Relaxed structures: V3Fe

Biaxial strain was applied to V3Fe in the (001) plane. Positive strain is tensile. The atoms and the rest of the lattice relaxed, so that the only stress is the imposed one.

V3Fe (Pm-3n), relaxed in TM (VASP):
{"group": "Pm-3n", "cell": {"a": 4.626}, "sites": [["Fe", "2a", 0, 0, 0], ["V", "6c", 0, 0.5, 0.25]]}

V3Fe (Pm-3n), -0.75% biaxial strain in the (001) plane, relaxed in r2SCAN (our DFT code):
{"group": "P4_2/mmc", "cell": {"a": 4.58, "c": 4.636}, "sites": [["Fe", "2c", 0, 0.5, 0], ["V", "2e", 0, 0, 0.25], ["V", "4k", 0.25, 0.5, 0.5]]}

V3Fe (Pm-3n), -0.75% biaxial strain in the (001) plane, relaxed in PBEsol (our DFT code):
{"group": "P4_2/mmc", "cell": {"a": 4.555, "c": 4.61}, "sites": [["Fe", "2c", 0, 0.5, 0], ["V", "2e", 0, 0, 0.25], ["V", "4k", 0.25, 0.5, 0.5]]}

V3Fe (Pm-3n), -0.75% biaxial strain in the (001) plane, relaxed in AM05 (VASP):
{"group": "P4_2/mmc", "cell": {"a": 4.554, "c": 4.609}, "sites": [["Fe", "2c", 0, 0.5, 0], ["V", "2e", 0, 0, 0.25], ["V", "4k", 0.25, 0.5, 0.5]]}

V3Fe (Pm-3n), -0.75% biaxial strain in the (001) plane, relaxed in r2SCAN+rVV10 (our DFT code):
{"group": "P4_2/mmc", "cell": {"a": 4.569, "c": 4.625}, "sites": [["Fe", "2c", 0, 0.5, 0], ["V", "2e", 0, 0, 0.25], ["V", "4k", 0.25, 0.5, 0.5]]}

V3Fe (Pm-3n), -0.75% biaxial strain in the (001) plane, relaxed in TM (VASP):
{"group": "P4_2/mmc", "cell": {"a": 4.592, "c": 4.644}, "sites": [["Fe", "2c", 0, 0.5, 0], ["V", "2e", 0, 0, 0.25], ["V", "4k", 0.2502, 0.5, 0.5]]}

V3Fe (Pm-3n), -0.75% biaxial strain in the (001) plane, relaxed in HSE06 (our DFT code):
{"group": "P4_2/mmc", "cell": {"a": 4.547, "c": 4.601}, "sites": [["Fe", "2c", 0, 0.5, 0], ["V", "2e", 0, 0, 0.25], ["V", "4k", 0.25, 0.5, 0.5]]}

V3Fe (Pm-3n), -1.5% biaxial strain in the (001) plane, relaxed in r2SCAN (our DFT code):
{"group": "P4_2/mmc", "cell": {"a": 4.546, "c": 4.658}, "sites": [["Fe", "2c", 0, 0.5, 0], ["V", "2e", 0, 0, 0.25], ["V", "4k", 0.25, 0.5, 0.5]]}

V3Fe (Pm-3n), -1.5% biaxial strain in the (001) plane, relaxed in PBEsol (our DFT code):
{"group": "P4_2/mmc", "cell": {"a": 4.521, "c": 4.632}, "sites": [["Fe", "2c", 0, 0.5, 0], ["V", "2e", 0, 0, 0.25], ["V", "4k", 0.2499, 0.5, 0.5]]}

V3Fe (Pm-3n), -1.5% biaxial strain in the (001) plane, relaxed in AM05 (VASP):
{"group": "P4_2/mmc", "cell": {"a": 4.52, "c": 4.63}, "sites": [["Fe", "2c", 0, 0.5, 0], ["V", "2e", 0, 0, 0.25], ["V", "4k", 0.2499, 0.5, 0.5]]}

V3Fe (Pm-3n), -1.5% biaxial strain in the (001) plane, relaxed in r2SCAN+rVV10 (our DFT code):
{"group": "P4_2/mmc", "cell": {"a": 4.535, "c": 4.647}, "sites": [["Fe", "2c", 0, 0.5, 0], ["V", "2e", 0, 0, 0.25], ["V", "4k", 0.25, 0.5, 0.5]]}

V3Fe (Pm-3n), -1.5% biaxial strain in the (001) plane, relaxed in TM (VASP):
{"group": "P4_2/mmc", "cell": {"a": 4.557, "c": 4.661}, "sites": [["Fe", "2c", 0, 0.5, 0], ["V", "2e", 0, 0, 0.25], ["V", "4k", 0.25, 0.5, 0.5]]}

V3Fe (Pm-3n), -1.5% biaxial strain in the (001) plane, relaxed in HSE06 (our DFT code):
{"group": "P4_2/mmc", "cell": {"a": 4.512, "c": 4.622}, "sites": [["Fe", "2c", 0, 0.5, 0], ["V", "2e", 0, 0, 0.25], ["V", "4k", 0.25, 0.5, 0.5]]}

V3Fe (Pm-3n), -2.25% biaxial strain in the (001) plane, relaxed in r2SCAN (our DFT code):
{"group": "P4_2/mmc", "cell": {"a": 4.511, "c": 4.681}, "sites": [["Fe", "2c", 0, 0.5, 0], ["V", "2e", 0, 0, 0.25], ["V", "4k", 0.25, 0.5, 0.5]]}

V3Fe (Pm-3n), -2.25% biaxial strain in the (001) plane, relaxed in PBEsol (our DFT code):
{"group": "P4_2/mmc", "cell": {"a": 4.486, "c": 4.654}, "sites": [["Fe", "2c", 0, 0.5, 0], ["V", "2e", 0, 0, 0.25], ["V", "4k", 0.2499, 0.5, 0.5]]}

V3Fe (Pm-3n), -2.25% biaxial strain in the (001) plane, relaxed in AM05 (VASP):
{"group": "P4_2/mmc", "cell": {"a": 4.485, "c": 4.652}, "sites": [["Fe", "2c", 0, 0.5, 0], ["V", "2e", 0, 0, 0.25], ["V", "4k", 0.2499, 0.5, 0.5]]}

V3Fe (Pm-3n), -2.25% biaxial strain in the (001) plane, relaxed in r2SCAN+rVV10 (our DFT code):
{"group": "P4_2/mmc", "cell": {"a": 4.5, "c": 4.67}, "sites": [["Fe", "2c", 0, 0.5, 0], ["V", "2e", 0, 0, 0.25], ["V", "4k", 0.25, 0.5, 0.5]]}

V3Fe (Pm-3n), -2.25% biaxial strain in the (001) plane, relaxed in TM (VASP):
{"group": "P4_2/mmc", "cell": {"a": 4.523, "c": 4.683}, "sites": [["Fe", "2c", 0, 0.5, 0], ["V", "2e", 0, 0, 0.25], ["V", "4k", 0.2498, 0.5, 0.5]]}

V3Fe (Pm-3n), -2.25% biaxial strain in the (001) plane, relaxed in HSE06 (our DFT code):
{"group": "P4_2/mmc", "cell": {"a": 4.478, "c": 4.644}, "sites": [["Fe", "2c", 0, 0.5, 0], ["V", "2e", 0, 0, 0.25], ["V", "4k", 0.25, 0.5, 0.5]]}

V3Fe (Pm-3n), -2.25% biaxial strain in the (001) plane, other dimensions held, relaxed in r2SCAN (our DFT code):
{"group": "P4_2/mmc", "cell": {"a": 4.511, "c": 4.615}, "sites": [["Fe", "2c", 0, 0.5, 0], ["V", "2e", 0, 0, 0.25], ["V", "4k", 0.25, 0.5, 0.5]]}

V3Fe (Pm-3n), -2.25% biaxial strain in the (001) plane, other dimensions held, relaxed in PBEsol (our DFT code):
{"group": "P4_2/mmc", "cell": {"a": 4.486, "c": 4.589}, "sites": [["Fe", "2c", 0, 0.5, 0], ["V", "2e", 0, 0, 0.25], ["V", "4k", 0.2499, 0.5, 0.5]]}

V3Fe (Pm-3n), -2.25% biaxial strain in the (001) plane, other dimensions held, relaxed in AM05 (VASP):
{"group": "P4_2/mmc", "cell": {"a": 4.485, "c": 4.589}, "sites": [["Fe", "2c", 0, 0.5, 0], ["V", "2e", 0, 0, 0.25], ["V", "4k", 0.2499, 0.5, 0.5]]}

V3Fe (Pm-3n), -2.25% biaxial strain in the (001) plane, other dimensions held, relaxed in r2SCAN+rVV10 (our DFT code):
{"group": "P4_2/mmc", "cell": {"a": 4.5, "c": 4.604}, "sites": [["Fe", "2c", 0, 0.5, 0], ["V", "2e", 0, 0, 0.25], ["V", "4k", 0.25, 0.5, 0.5]]}

V3Fe (Pm-3n), -2.25% biaxial strain in the (001) plane, other dimensions held, relaxed in TM (VASP):
{"group": "P4_2/mmc", "cell": {"a": 4.523, "c": 4.627}, "sites": [["Fe", "2c", 0, 0.5, 0], ["V", "2e", 0, 0, 0.25], ["V", "4k", 0.2496, 0.5, 0.5]]}

V3Fe (Pm-3n), -2.25% biaxial strain in the (001) plane, other dimensions held, relaxed in HSE06 (our DFT code):
{"group": "P4_2/mmc", "cell": {"a": 4.478, "c": 4.581}, "sites": [["Fe", "2c", 0, 0.5, 0], ["V", "2e", 0, 0, 0.25], ["V", "4k", 0.25, 0.5, 0.5]]}
